Relaxed structures: BiAsO4

One point defect at a time was put into BiAsO4: O vacancy; Bi vacancy; Cu interstitial. The perfect cell has 24 atoms. Its lattice was held, and the atoms relaxed.

A neutral O vacancy in BiAsO4 (I41/a), 24-atom cell, relaxed in PBEsol (VASP):
23
Lattice="-2.5535 -2.5535 -5.8229 2.5535 2.5535 -5.8229 5.107 -5.107 0" pbc="T T T"
O 3.868 -4.424 -10.703
O 1.272 -0.792 -10.743
As 5.061 -2.553 -8.742
Bi 2.503 0.019 -8.681
O 4.359 -3.805 -7.782
O 0.683 -1.248 -7.812
O 1.835 -3.762 -6.762
O 3.25 -6.375 -6.706
O 3.288 -1.242 -6.741
O 1.801 1.28 -6.733
As 2.556 -2.507 -5.83
Bi 0.01 -0.019 -5.836
As 2.564 2.529 -5.816
O 3.796 -3.19 -4.866
O 1.317 -1.764 -4.897
O 3.752 -5.849 -3.844
O 1.206 -4.398 -3.794
O 1.21 0.673 -3.721
As 2.699 -0.089 -3.01
Bi 5.267 -2.708 -2.948
O 3.302 -3.857 -2.021
O 1.802 -1.241 -1.917
Bi 2.622 -2.458 -0.189

A neutral Bi vacancy in BiAsO4 (I41/a), 24-atom cell, spin-polarized, relaxed in PBEsol (VASP):
23
Lattice="-2.5535 -2.5535 -5.8229 2.5535 2.5535 -5.8229 5.107 -5.107 0" pbc="T T T"
O 3.766 -4.309 -10.722
O 1.165 -0.744 -10.747
As 0 -2.554 -8.561
O 4.34 -3.79 -7.965
O 0.746 -1.305 -7.654
O 3.224 -6.395 -6.743
O 1.883 -3.819 -6.743
O 3.476 -1.296 -6.684
O 1.631 1.296 -6.684
Bi -0.112 -4.918 -5.773
As 7.552 -2.56 -5.832
As 2.662 -2.547 -5.832
Bi 0.112 -0.189 -5.773
O 3.895 -3.352 -4.899
O 1.389 -1.81 -4.924
O 3.786 -5.916 -4.01
O 1.321 -4.298 -4.01
O 3.813 -0.715 -3.722
O 1.294 0.715 -3.722
As 2.554 -5.107 -3.111
Bi 5.107 -2.554 -2.926
O 3.32 -3.871 -2.142
O 1.807 -1.249 -1.831

A neutral Cu interstitial in BiAsO4 (I41/a), 24-atom cell, relaxed in PBEsol (VASP):
25
Lattice="-2.5535 -2.5535 -5.8229 2.5535 2.5535 -5.8229 5.107 -5.107 0" pbc="T T T"
O 3.908 -4.31 -10.722
O 1.199 -0.797 -10.722
Cu 2.554 -2.554 -8.095
O 4.427 -3.777 -7.885
O 0.68 -1.33 -7.885
O 3.32 -6.471 -6.807
O 1.787 1.364 -6.807
O 1.908 -3.774 -6.537
O 3.199 -1.333 -6.537
Bi 0 0 -5.93
As 2.554 -2.554 -5.376
O 4.166 -3.355 -4.896
O 0.941 -1.752 -4.896
O 3.828 -5.797 -3.909
O 1.279 0.69 -3.909
O 1.312 -4.334 -3.824
O 3.795 -0.773 -3.824
Bi 5.186 -2.714 -3.018
Bi -0.079 -2.393 -3.018
As 2.612 -5.074 -2.948
As 2.495 -0.033 -2.948
O 3.308 -3.795 -2.036
O 1.799 -1.312 -2.036
Bi 2.554 -2.554 -0.086
As 0 0 -0.017
